Relaxed structures: SnGeO4

In SnGeO4, every Sn atom was replaced by Ti, Zr, Hf or Pb. Each began in the structure of SnGeO4, and the atoms and the lattice relaxed within its symmetry.

PbGeO4 (Cmmm), relaxed in PBE (VASP):
{"group": "Cmmm", "cell": {"a": 6.707, "b": 6.851, "c": 3.178}, "sites": [["Ge", "2c", 0, 0.5, 0.5], ["O", "4h", 0.2174, 0, 0.5], ["O", "4i", 0, 0.3243, 0], ["Pb", "2a", 0, 0, 0]]}

PbGeO4 (Cmmm), held on the lattice of SnGeO4, relaxed in PBE (VASP):
{"group": "Cmmm", "cell": {"a": 6.527, "b": 6.645, "c": 3.087}, "sites": [["Ge", "2c", 0, 0.5, 0.5], ["O", "4h", 0.2187, 0, 0.5], ["O", "4i", 0, 0.3222, 0], ["Pb", "2a", 0, 0, 0]]}
